Computed properties of V5Ag (Cmmm)

V5Ag was built from V5Pd (Cmmm) by replacing Pd by Ag.

We optimised the atoms and lattice with plane-wave r2SCAN in our DFT code, keeping the symmetry. For comparison we relaxed it with PBEsol (our DFT code).

Computing times, on virtual CPUs of a shared AMD EPYC server
Method | k-points | One run
r2SCAN (our DFT code) | 9×9×13 | 64 s on 1 CPU
PBEsol (our DFT code) | 9×9×13 | 44 s on 1 CPU
MS-PBEl (VASP) | 9×9×13 | not given
r2SCAN+rVV10 (VASP) | 9×9×13 | not given
HSE06 (our DFT code) | 7×7×11 | 39 s on 6 CPUs
One run is the wall time to compute the 6-atom cell from scratch, at fixed geometry with those k-points, plus any analysis of its bands, orbitals and charges, which differs between methods.

The plasma energy is the unscreened one, from the bands' slopes on the Fermi surface, which was sampled on a fine grid of its own, and not on the k-mesh. It is not the plasmon's energy, which is shifted by transitions between bands. Among metals that have been measured, Drude fits to optical data mostly come within 10% of such values for simple and noble metals. They are up to about 40% lower for transition metals and their compounds, and lower still for strongly correlated ones. The mean over directions is a root mean square. The resistivity is only the part that phonons cause in a perfect, ordered crystal, by the Boltzmann equation with harmonic phonons and no thermal expansion. In tests, half of 74 compounds measured 1.1 to 2 times r2SCAN's value, or 1.2 to 2.1 times PBEsol's, in part from their defects. A quarter measured more, carbides often several times as much, and a few about a third less than was computed. The mean over directions is the inverse of the mean conductivity, and is near a polycrystal's value.

The crystal is orthorhombic (Cmmm). Its primitive cell in POSCAR format:
V5Ag
1.0
2.2329 -6.1389 0
2.2329 6.1389 0
0 0 3.0349
V Ag
5 1
Direct
0 0 0
0.683 0.317 0
0.317 0.683 0
0.8356 0.1644 0.5
0.1644 0.8356 0.5
0.5 0.5 0.5

Property | Method and value
Formation energy (eV/atom) | r2SCAN gives 0.162, PBEsol gives 0.143
Volume per atom (Å³) | r2SCAN gives 13.87, PBEsol gives 13.56
Resistivity from phonons at 300 K (mean over directions), in μΩ cm | r2SCAN gives 37.4, PBEsol gives 35.3
Drude plasma energy (mean over directions), in eV | r2SCAN gives 3.87, PBEsol gives 3.97

It has no band gap in r2SCAN, and the states at the Fermi level are mainly V d. It has none in HSE06 either.

At 0 K, r2SCAN finds no imaginary vibration in a supercell of 216 atoms. In r2SCAN it is unstable against its elements.